Relaxed structures: WGeSi

In WGeSi, every Si atom was replaced by Ti, V or Ta. Each began in the structure of WGeSi, and the atoms and the lattice relaxed within its symmetry.

WGeSi (I4mm), relaxed in PBE+rVV10L (VASP):
{"group": "I4mm", "cell": {"a": 3.279, "c": 8.071}, "sites": [["Ge", "2a", 0, 0, 0.3344], ["Si", "2a", 0, 0, 0.6618], ["W", "2a", 0, 0, 0.0038]]}

WGeTi (I4mm), relaxed in PBE+rVV10L (VASP):
{"group": "I4mm", "cell": {"a": 3.325, "c": 8.452}, "sites": [["Ge", "2a", 0, 0, 0.336], ["Ti", "2a", 0, 0, 0.6646], ["W", "2a", 0, 0, 0.9994]]}

WGeV (I4mm), relaxed in PBEsol (our DFT code):
{"group": "I4mm", "cell": {"a": 3.21, "c": 8.286}, "sites": [["Ge", "2a", 0, 0, 0.3315], ["V", "2a", 0, 0, 0.664], ["W", "2a", 0, 0, 0.0045]]}

WGeTa (I4mm), relaxed in r2SCAN (our DFT code):
{"group": "I4mm", "cell": {"a": 3.361, "c": 8.58}, "sites": [["Ge", "2a", 0, 0, 0.3369], ["Ta", "2a", 0, 0, 0.6659], ["W", "2a", 0, 0, 0.9972]]}
